Relaxed structures: PdCu5

The amount of Zn in PdCu5 was varied, by putting it in place of one Pd atom in cells of 36 and 24 atoms. In each cell the atoms and the lattice relaxed.

PdCu5 (Cmmm), relaxed in HSE03:
{"group": "Cmmm", "cell": {"a": 3.727, "b": 10.928, "c": 3.694}, "sites": [["Cu", "2c", 0, 0.5, 0.5], ["Cu", "4i", 0, 0.33, 0], ["Cu", "4j", 0, 0.1694, 0.5], ["Pd", "2a", 0, 0, 0]]}

PdCu5 (Cmmm), relaxed in HSE06:
{"group": "Cmmm", "cell": {"a": 3.726, "b": 10.92, "c": 3.692}, "sites": [["Cu", "2c", 0, 0.5, 0.5], ["Cu", "4i", 0, 0.33, 0], ["Cu", "4j", 0, 0.1694, 0.5], ["Pd", "2a", 0, 0, 0]]}

Zn substituting for Pd in PdCu5 (Cmmm), 16.7% Zn, relaxed in r2SCAN:
{"group": "Cmmm", "cell": {"a": 10.818, "b": 10.946, "c": 7.306}, "sites": [["Cu", "4g", 0.1703, 0.5, 0], ["Cu", "4h", 0.1707, 0.5, 0.5], ["Cu", "4l", 0, 0.5, 0.2507], ["Cu", "8n", 0, 0.1647, 0.247], ["Cu", "8o", 0.1694, 0, 0.2478], ["Cu", "8p", 0.1695, 0.1652, 0], ["Cu", "8q", 0.171, 0.1663, 0.5], ["Cu", "16r", 0.1703, 0.3332, 0.2498], ["Pd", "2d", 0, 0, 0.5], ["Pd", "4i", 0, 0.3332, 0], ["Pd", "4j", 0, 0.332, 0.5], ["Zn", "2a", 0, 0, 0]]}

Zn substituting for Pd in PdCu5 (Cmmm), 16.7% Zn, relaxed in PBEsol:
{"group": "Cmmm", "cell": {"a": 10.77, "b": 10.906, "c": 7.268}, "sites": [["Cu", "4g", 0.1701, 0.5, 0], ["Cu", "4h", 0.1705, 0.5, 0.5], ["Cu", "4l", 0, 0.5, 0.2507], ["Cu", "8n", 0, 0.1649, 0.2472], ["Cu", "8o", 0.1693, 0, 0.248], ["Cu", "8p", 0.1694, 0.1654, 0], ["Cu", "8q", 0.1708, 0.1663, 0.5], ["Cu", "16r", 0.1701, 0.3332, 0.2498], ["Pd", "2d", 0, 0, 0.5], ["Pd", "4i", 0, 0.3332, 0], ["Pd", "4j", 0, 0.3321, 0.5], ["Zn", "2a", 0, 0, 0]]}

Zn substituting for Pd in PdCu5 (Cmmm), 16.7% Zn, relaxed in HSE03:
{"group": "Cmmm", "cell": {"a": 10.916, "b": 11.107, "c": 7.423}, "sites": [["Cu", "4g", 0.1694, 0.5, 0], ["Cu", "4h", 0.1699, 0.5, 0.5], ["Cu", "4l", 0, 0.5, 0.2502], ["Cu", "8n", 0, 0.1653, 0.2482], ["Cu", "8o", 0.1692, 0, 0.2488], ["Cu", "8p", 0.1694, 0.1653, 0], ["Cu", "8q", 0.1705, 0.1664, 0.5], ["Cu", "16r", 0.1692, 0.3331, 0.2498], ["Pd", "2d", 0, 0, 0.5], ["Pd", "4i", 0, 0.3327, 0], ["Pd", "4j", 0, 0.3324, 0.5], ["Zn", "2a", 0, 0, 0]]}

Zn substituting for Pd in PdCu5 (Cmmm), 16.7% Zn, relaxed in HSE06:
{"group": "Cmmm", "cell": {"a": 10.905, "b": 11.104, "c": 7.42}, "sites": [["Cu", "4g", 0.1694, 0.5, 0], ["Cu", "4h", 0.1699, 0.5, 0.5], ["Cu", "4l", 0, 0.5, 0.2502], ["Cu", "8n", 0, 0.1653, 0.2482], ["Cu", "8o", 0.1692, 0, 0.2488], ["Cu", "8p", 0.1694, 0.1653, 0], ["Cu", "8q", 0.1706, 0.1665, 0.5], ["Cu", "16r", 0.1692, 0.3331, 0.2498], ["Pd", "2d", 0, 0, 0.5], ["Pd", "4i", 0, 0.3327, 0], ["Pd", "4j", 0, 0.3324, 0.5], ["Zn", "2a", 0, 0, 0]]}

Zn substituting for Pd in PdCu5 (Cmmm), 25% Zn, relaxed in r2SCAN:
{"group": "C2/m", "cell": {"a": 8.16, "b": 10.836, "c": 7.274, "beta": 116.5}, "sites": [["Cu", "4g", 0, 0.3298, 0], ["Cu", "4h", 0, 0.3288, 0.5], ["Cu", "4i", 0.2473, 0, 0.3706], ["Cu", "4i", 0.2476, 0, 0.8769], ["Cu", "8j", 0.0001, 0.1696, 0.7526], ["Cu", "8j", 0.2485, 0.169, 0.1241], ["Cu", "8j", 0.2496, 0.1706, 0.625], ["Pd", "2c", 0, 0, 0.5], ["Pd", "4i", 0.0017, 0.5, 0.2514], ["Zn", "2a", 0, 0, 0]]}

Zn substituting for Pd in PdCu5 (Cmmm), 25% Zn, relaxed in PBEsol:
{"group": "C2/m", "cell": {"a": 8.118, "b": 10.785, "c": 7.255, "beta": 116.56}, "sites": [["Cu", "4g", 0, 0.33, 0], ["Cu", "4h", 0, 0.3291, 0.5], ["Cu", "4i", 0.2475, 0, 0.371], ["Cu", "4i", 0.2478, 0, 0.8767], ["Cu", "8j", 0.0001, 0.1695, 0.7523], ["Cu", "8j", 0.2485, 0.1689, 0.1241], ["Cu", "8j", 0.2496, 0.1704, 0.625], ["Pd", "2c", 0, 0, 0.5], ["Pd", "4i", 0.0014, 0.5, 0.2512], ["Zn", "2a", 0, 0, 0]]}

Zn substituting for Pd in PdCu5 (Cmmm), 25% Zn, relaxed in HSE03:
{"group": "C2/m", "cell": {"a": 8.297, "b": 10.938, "c": 7.371, "beta": 116.41}, "sites": [["Cu", "4g", 0, 0.3303, 0], ["Cu", "4h", 0, 0.3294, 0.5], ["Cu", "4i", 0.2484, 0, 0.3724], ["Cu", "4i", 0.2486, 0, 0.8761], ["Cu", "8j", 0.0001, 0.1694, 0.7519], ["Cu", "8j", 0.2489, 0.1684, 0.1244], ["Cu", "8j", 0.2498, 0.1695, 0.625], ["Pd", "2c", 0, 0, 0.5], ["Pd", "4i", 0.0008, 0.5, 0.2509], ["Zn", "2a", 0, 0, 0]]}

Zn substituting for Pd in PdCu5 (Cmmm), 25% Zn, relaxed in HSE06:
{"group": "C2/m", "cell": {"a": 8.294, "b": 10.928, "c": 7.369, "beta": 116.41}, "sites": [["Cu", "4g", 0, 0.3303, 0], ["Cu", "4h", 0, 0.3294, 0.5], ["Cu", "4i", 0.2484, 0, 0.3724], ["Cu", "4i", 0.2486, 0, 0.8761], ["Cu", "8j", 0.0001, 0.1694, 0.7519], ["Cu", "8j", 0.2489, 0.1684, 0.1244], ["Cu", "8j", 0.2497, 0.1695, 0.625], ["Pd", "2c", 0, 0, 0.5], ["Pd", "4i", 0.0008, 0.5, 0.2509], ["Zn", "2a", 0, 0, 0]]}
